Relaxed structures: MgZn2Te3

Films of MgZn2Te3 were cut with (010) or (110) faces. Each has the bulk's composition, and bare surfaces. Indices refer to the conventional cell of the ordered crystal (Cmc21). On the hexagonal axes of the simpler crystal in which Mg and Zn aren't told apart, (010) is of the type {10-10} and (110) is of the type {21-30}. The in-plane lattice was held at the bulk's, and all atoms relaxed.

MgZn2Te3 (Cmc21), relaxed in HSE06:
{"group": "Cmc2_1", "cell": {"a": 4.405, "b": 23.033, "c": 7.235}, "sites": [["Mg", "4a", 0, 0.4435, 0.5003], ["Te", "4a", 0, 0.1163, 0.8681], ["Te", "4a", 0, 0.223, 0.3713], ["Te", "4a", 0, 0.4405, 0.8854], ["Zn", "4a", 0, 0.1148, 0.5], ["Zn", "4a", 0, 0.2243, 0.9999]]}

MgZn2Te3 (Cmc21), relaxed in PBEsol:
{"group": "Cmc2_1", "cell": {"a": 4.353, "b": 22.847, "c": 7.16}, "sites": [["Mg", "4a", 0, 0.4435, 0.0002], ["Te", "4a", 0, 0.1176, 0.6333], ["Te", "4a", 0, 0.2231, 0.1291], ["Te", "4a", 0, 0.4396, 0.6126], ["Zn", "4a", 0, 0.1155, 0.0002], ["Zn", "4a", 0, 0.2248, 0.4995]]}

The (010) surface of MgZn2Te3 (Cmc21), 11.4 Å film, relaxed in HSE06:
12
Lattice="7.2348 0 0 0 4.4047 0 0 0 21.8431" pbc="T T F"
Te 4.353 2.202 6.26
Mg 6.87 2.202 7.153
Zn 3.798 0 7.637
Te 1.052 0 7.904
Te 4.633 0 10.214
Zn 0.094 0 10.411
Zn 3.711 2.202 11.432
Te 1.016 2.202 11.629
Te 4.67 2.202 13.939
Zn 0.18 2.202 14.206
Mg 3.253 0 14.69
Te 0.735 0 15.583

The (010) surface of MgZn2Te3 (Cmc21), 11.4 Å film, relaxed in PBEsol:
12
Lattice="7.1604 0 0 0 4.3527 0 0 0 21.8431" pbc="T T F"
Te 4.274 2.176 6.281
Mg 6.753 2.176 7.279
Zn 3.775 0 7.668
Te 1.075 0 7.969
Te 4.603 0 10.206
Zn 0.106 0 10.429
Zn 3.686 2.176 11.415
Te 1.023 2.176 11.637
Te 4.655 2.176 13.874
Zn 0.195 2.176 14.175
Mg 3.173 0 14.564
Te 0.694 0 15.563

The (010) surface of MgZn2Te3 (Cmc21), 11.4 Å film, relaxed in r2SCAN:
12
Lattice="7.2173 0 0 0 4.3863 0 0 0 21.8431" pbc="T T F"
Te 4.332 2.193 6.278
Mg 6.851 2.193 7.174
Zn 3.791 0 7.656
Te 1.061 0 7.922
Te 4.623 0 10.22
Zn 0.091 0 10.412
Zn 3.7 2.193 11.431
Te 1.015 2.193 11.624
Te 4.67 2.193 13.921
Zn 0.183 2.193 14.187
Mg 3.242 0 14.669
Te 0.723 0 15.565

The (110) surface of MgZn2Te3 (Cmc21), 12.8 Å film, relaxed in HSE06:
36
Lattice="7.2348 0 0 0 11.7251 0 0 0 24.8391" pbc="T T F"
Te 0.941 9.141 6.182
Te 4.569 6.597 6.859
Zn 3.331 8.845 7.08
Zn 7.027 7.196 7.423
Te 0.755 1.829 7.568
Mg 0.149 10.916 8.177
Mg 3.297 1.507 8.341
Te 4.539 10.776 8.411
Zn 3.689 5.92 9.247
Te 0.985 5.83 9.329
Zn 0.069 3.291 9.636
Te 4.615 3.445 9.748
Te 1.012 9.919 10.676
Zn 3.68 9.943 10.838
Zn 0.078 7.472 11.237
Te 4.618 7.485 11.23
Te 0.888 2.56 12.101
Mg 3.687 2.539 12.217
Mg 0.07 11.649 12.622
Te 4.505 11.629 12.738
Te 1.001 6.704 13.609
Zn 3.695 6.717 13.602
Zn 0.063 4.246 14.001
Te 4.63 4.27 14.163
Te 0.997 10.744 15.091
Zn 3.687 10.898 15.204
Te 4.603 8.359 15.511
Zn 0.072 8.269 15.593
Te 0.922 3.413 16.428
Mg 6.914 0.957 16.498
Mg 3.766 3.272 16.662
Te 4.372 0.635 17.271
Zn 3.41 6.993 17.416
Zn 6.948 5.344 17.759
Te 0.952 7.592 17.981
Te 4.559 5.047 18.657

The (110) surface of MgZn2Te3 (Cmc21), 12.8 Å film, relaxed in PBEsol:
36
Lattice="7.1604 0 0 0 11.6287 0 0 0 24.8391" pbc="T T F"
Te 0.942 9.038 6.228
Te 4.529 6.549 6.931
Zn 3.289 8.767 7.18
Zn 6.958 7.15 7.513
Te 0.71 1.834 7.589
Mg 0.165 10.82 8.214
Mg 3.234 1.495 8.416
Te 4.494 10.676 8.481
Zn 3.647 5.895 9.295
Te 0.984 5.77 9.37
Zn 0.068 3.266 9.659
Te 4.578 3.452 9.767
Te 1.016 9.806 10.692
Zn 3.648 9.846 10.869
Zn 0.074 7.397 11.243
Te 4.578 7.421 11.253
Te 0.866 2.552 12.093
Mg 3.657 2.528 12.22
Mg 0.076 11.544 12.619
Te 4.446 11.521 12.746
Te 0.998 6.651 13.586
Zn 3.655 6.675 13.596
Zn 0.067 4.227 13.97
Te 4.596 4.267 14.147
Te 0.998 10.62 15.072
Zn 3.649 10.807 15.18
Zn 0.067 8.177 15.545
Te 4.564 8.303 15.469
Mg 6.815 0.949 16.423
Te 0.914 3.396 16.358
Mg 3.745 3.253 16.626
Te 4.291 0.609 17.25
Zn 3.378 6.923 17.326
Zn 6.87 5.305 17.66
Te 0.949 7.524 17.908
Te 4.522 5.034 18.611

The (110) surface of MgZn2Te3 (Cmc21), 12.8 Å film, relaxed in r2SCAN:
36
Lattice="7.2173 0 0 0 11.6903 0 0 0 24.8391" pbc="T T F"
Te 0.948 9.092 6.204
Te 4.566 6.581 6.889
Zn 3.319 8.809 7.122
Zn 7.011 7.176 7.463
Te 0.741 1.832 7.584
Mg 0.145 10.878 8.189
Mg 3.289 1.511 8.346
Te 4.524 10.74 8.428
Te 0.99 5.809 9.345
Zn 3.681 5.913 9.266
Zn 0.068 3.287 9.649
Te 4.609 3.448 9.75
Te 1.013 9.877 10.685
Zn 3.668 9.906 10.845
Zn 0.077 7.444 11.239
Te 4.611 7.465 11.239
Te 0.878 2.559 12.104
Mg 3.676 2.537 12.214
Mg 0.067 11.61 12.625
Te 4.487 11.588 12.735
Te 1.003 6.682 13.6
Zn 3.685 6.703 13.6
Zn 0.059 4.241 13.994
Te 4.622 4.27 14.154
Te 1 10.699 15.089
Zn 3.677 10.859 15.19
Te 4.598 8.338 15.495
Zn 0.072 8.234 15.573
Te 0.915 3.407 16.411
Mg 6.897 0.946 16.493
Mg 3.754 3.269 16.65
Te 4.35 0.624 17.255
Zn 3.403 6.971 17.376
Zn 6.928 5.338 17.717
Te 0.958 7.566 17.95
Te 4.557 5.055 18.635
